Relaxed structures: CuH3NCl

One point defect at a time was put into CuH3NCl: N vacancy; Cl-on-N antisite; Cl vacancy. The perfect cell has 48 atoms. Its lattice was held, and the atoms relaxed.

A neutral N vacancy in CuH3NCl (I213), 48-atom cell, spin-polarized, relaxed in r2SCAN:
{"group": "R3", "cell": {"a": 11.828, "c": 14.486}, "sites": [["Cl", "3a", 0, 0, 0.2673], ["Cl", "3a", 0, 0, 0.7706], ["Cl", "9b", 0.1503, 0.8146, 0.5717], ["Cl", "9b", 0.172, 0.8147, 0.0692], ["Cu", "3a", 0, 0, 0.1163], ["Cu", "3a", 0, 0, 0.6253], ["Cu", "9b", 0.0962, 0.4242, 0.2896], ["Cu", "9b", 0.1115, 0.4299, 0.7658], ["H", "9b", 0.0016, 0.514, 0.0711], ["H", "9b", 0.0886, 0.727, 0.8018], ["H", "9b", 0.0923, 0.0503, 0.4683], ["H", "9b", 0.0998, 0.5562, 0.9819], ["H", "9b", 0.0998, 0.7328, 0.3096], ["H", "9b", 0.1005, 0.56, 0.478], ["H", "9b", 0.1163, 0.0249, 0.052], ["H", "9b", 0.1567, 0.8155, 0.8943], ["N", "3a", 0, 0, 0.4948], ["N", "9b", 0.0025, 0.5162, 0.4908], ["N", "9b", 0.0037, 0.5111, 0.0006]]}

A neutral N vacancy in CuH3NCl (I213), 48-atom cell, spin-polarized, relaxed in PBEsol:
{"group": "R3", "cell": {"a": 11.667, "c": 14.289}, "sites": [["Cl", "3a", 0, 0, 0.2693], ["Cl", "3a", 0, 0, 0.7722], ["Cl", "9b", 0.1482, 0.8114, 0.5714], ["Cl", "9b", 0.1689, 0.812, 0.068], ["Cu", "3a", 0, 0, 0.1177], ["Cu", "3a", 0, 0, 0.6256], ["Cu", "9b", 0.0951, 0.4247, 0.2899], ["Cu", "9b", 0.1102, 0.4298, 0.7665], ["H", "9b", 0.0021, 0.5141, 0.073], ["H", "9b", 0.0879, 0.7251, 0.8024], ["H", "9b", 0.095, 0.0503, 0.4671], ["H", "9b", 0.0995, 0.7306, 0.3087], ["H", "9b", 0.1023, 0.5573, 0.9808], ["H", "9b", 0.1038, 0.5611, 0.477], ["H", "9b", 0.115, 0.0237, 0.0492], ["H", "9b", 0.1571, 0.818, 0.897], ["N", "3a", 0, 0, 0.4942], ["N", "9b", 0.0034, 0.516, 0.4915], ["N", "9b", 0.0037, 0.5108, 0.0005]]}

A neutral N vacancy in CuH3NCl (I213), 48-atom cell, spin-polarized, relaxed in r2SCAN+D3(BJ)-ATM:
{"group": "R3", "cell": {"a": 11.729, "c": 14.365}, "sites": [["Cl", "3a", 0, 0, 0.2671], ["Cl", "3a", 0, 0, 0.7722], ["Cl", "9b", 0.1526, 0.8138, 0.5709], ["Cl", "9b", 0.1709, 0.8128, 0.0702], ["Cu", "3a", 0, 0, 0.1148], ["Cu", "3a", 0, 0, 0.6258], ["Cu", "9b", 0.0958, 0.4228, 0.2881], ["Cu", "9b", 0.1106, 0.4293, 0.7668], ["H", "9b", 0.002, 0.516, 0.0706], ["H", "9b", 0.0874, 0.7265, 0.8032], ["H", "9b", 0.0931, 0.0502, 0.4677], ["H", "9b", 0.0977, 0.7304, 0.3083], ["H", "9b", 0.1012, 0.5595, 0.9808], ["H", "9b", 0.1024, 0.5611, 0.4795], ["H", "9b", 0.1178, 0.026, 0.0503], ["H", "9b", 0.1562, 0.8158, 0.8964], ["N", "3a", 0, 0, 0.4944], ["N", "9b", 0.0035, 0.5169, 0.4924], ["N", "9b", 0.0043, 0.5133, 0.9995]]}

A neutral Cl vacancy in CuH3NCl (I213), 48-atom cell, spin-polarized, relaxed in r2SCAN:
{"group": "R3", "cell": {"a": 11.828, "c": 14.486}, "sites": [["Cl", "3a", 0, 0, 0.2614], ["Cl", "9b", 0.1541, 0.8111, 0.579], ["Cl", "9b", 0.1581, 0.8139, 0.0748], ["Cu", "3a", 0, 0, 0.116], ["Cu", "3a", 0, 0, 0.633], ["Cu", "9b", 0.0909, 0.4163, 0.7875], ["Cu", "9b", 0.1024, 0.4343, 0.3008], ["H", "9b", 0.0015, 0.5157, 0.571], ["H", "9b", 0.0059, 0.5195, 0.0757], ["H", "9b", 0.0922, 0.0529, 0.4709], ["H", "9b", 0.093, 0.0514, 0.9598], ["H", "9b", 0.0966, 0.551, 0.9831], ["H", "9b", 0.0977, 0.5641, 0.48], ["H", "9b", 0.0993, 0.7325, 0.3138], ["H", "9b", 0.1019, 0.7281, 0.8107], ["N", "3a", 0, 0, 0.497], ["N", "3a", 0, 0, 0.9849], ["N", "9b", 0.0023, 0.5107, 0.0055], ["N", "9b", 0.0025, 0.5135, 0.5004]]}

A neutral Cl vacancy in CuH3NCl (I213), 48-atom cell, spin-polarized, relaxed in PBEsol:
{"group": "R3", "cell": {"a": 11.667, "c": 14.289}, "sites": [["Cl", "3a", 0, 0, 0.2625], ["Cl", "9b", 0.1525, 0.8084, 0.579], ["Cl", "9b", 0.1566, 0.8112, 0.0742], ["Cu", "3a", 0, 0, 0.1158], ["Cu", "3a", 0, 0, 0.6311], ["Cu", "9b", 0.0002, 0.2312, 0.635], ["Cu", "9b", 0.0915, 0.4181, 0.7871], ["H", "9b", 0.0007, 0.515, 0.5732], ["H", "9b", 0.005, 0.5189, 0.0786], ["H", "9b", 0.095, 0.0527, 0.4682], ["H", "9b", 0.0958, 0.0523, 0.9583], ["H", "9b", 0.0977, 0.552, 0.9829], ["H", "9b", 0.0986, 0.5645, 0.4792], ["H", "9b", 0.099, 0.7289, 0.3143], ["H", "9b", 0.101, 0.7247, 0.8105], ["N", "3a", 0, 0, 0.4947], ["N", "3a", 0, 0, 0.9839], ["N", "9b", 0.0011, 0.5103, 0.0064], ["N", "9b", 0.0013, 0.513, 0.5007]]}

A neutral Cl vacancy in CuH3NCl (I213), 48-atom cell, spin-polarized, relaxed in r2SCAN+D3(BJ)-ATM:
{"group": "R3", "cell": {"a": 11.729, "c": 14.365}, "sites": [["Cl", "3a", 0, 0, 0.2623], ["Cl", "9b", 0.1549, 0.8112, 0.5782], ["Cl", "9b", 0.1568, 0.8127, 0.0756], ["Cu", "3a", 0, 0, 0.1157], ["Cu", "3a", 0, 0, 0.6349], ["Cu", "9b", 0.0893, 0.4143, 0.7886], ["Cu", "9b", 0.1019, 0.4323, 0.3004], ["H", "9b", 0.0081, 0.5187, 0.572], ["H", "9b", 0.0085, 0.5224, 0.0759], ["H", "9b", 0.093, 0.0534, 0.4714], ["H", "9b", 0.0939, 0.0508, 0.9583], ["H", "9b", 0.0965, 0.7311, 0.3134], ["H", "9b", 0.0992, 0.7297, 0.8115], ["H", "9b", 0.0996, 0.5545, 0.9822], ["H", "9b", 0.1009, 0.8702, 0.8122], ["N", "3a", 0, 0, 0.4977], ["N", "3a", 0, 0, 0.9836], ["N", "9b", 0.0046, 0.5135, 0.0051], ["N", "9b", 0.0072, 0.5156, 0.5008]]}
